Crystal record: Ru2MoNiAl4 (P4mm)

This crystal was built from Ir2CoNiAl4 (P4mm; itself made from NiAl by substitution) by replacing Ir by Ru, then replacing Co by Pt, then replacing Pt by Mo.

r2SCAN: meta-GGA DFT (our DFT code), gave the structure
HSE06: hybrid DFT (our DFT code), relaxed for itself
PBEsol: plane-wave DFT (our DFT code), relaxed for itself

Computing times, on virtual CPUs of a shared AMD EPYC server
Method | k-points | One run
r2SCAN (our DFT code) | 13×13×4 | 83 s on 1 CPU
r2SCAN (VASP) | 13×13×4 | not given
PBEsol (our DFT code) | 13×13×4 | 41 s on 1 CPU
LAK (VASP) | 13×13×4 | not given
mTASK (VASP) | 13×13×4 | not given
HSE06 (our DFT code) | 11×11×3 | 69 s on 4 CPUs
HSEsol (our DFT code) | 11×11×3 | 81 s on 4 CPUs
One run is the wall time to compute the 8-atom cell from scratch, at fixed geometry with those k-points, plus any analysis of its bands, orbitals and charges, which differs between methods.

A machine-learned potential finds that this structure, once disturbed, distorts and gains at least 13 meV per atom. The properties listed below are for a state with no moment on Ni. HSE06 tends to make a metal's bands too wide and its moments too large, so a GGA is often nearer to measurement. The density of states is a broadened average over interpolated bands, and can be 20% or more from the value at the Fermi level itself.

Property | Method and value
Formation energy (eV/atom) | r2SCAN gives −0.553, HSE06 gives −0.626, PBEsol gives −0.496
Volume per atom (Å³) | r2SCAN gives 13.38, HSE06 gives 13.29, PBEsol gives 13.27
Bulk modulus (GPa) | PBEsol gives 196
Density of states at E_F (states/eV per atom) | r2SCAN gives 0.58, HSE06 gives 0.37, PBEsol gives 0.68
Shear modulus (GPa) | PBEsol gives 88

It has no band gap in r2SCAN, and the states at the Fermi level are mainly Mo d and Ru d. It has none in HSE06 or HSEsol either.

At 0 K, PBEsol finds no imaginary vibration at the zone centre, though the machine-learned potential PET-OMat-S finds it unstable, with imaginary vibration in a supercell of 32 atoms (down to 105i cm⁻¹).

The crystal is tetragonal (P4mm). Its primitive cell in extended XYZ format, in Å:
8
Lattice="2.9529 0 0 0 2.9529 0 0 0 12.2737" pbc="T T T"
Al 1.476 1.476 10.998
Al 1.476 1.476 7.351
Al 1.476 1.476 4.551
Al 1.476 1.476 1.628
Mo 0 0 9.153
Ni 0 0 6.021
Ru 0 0 0.11
Ru 0 0 3.145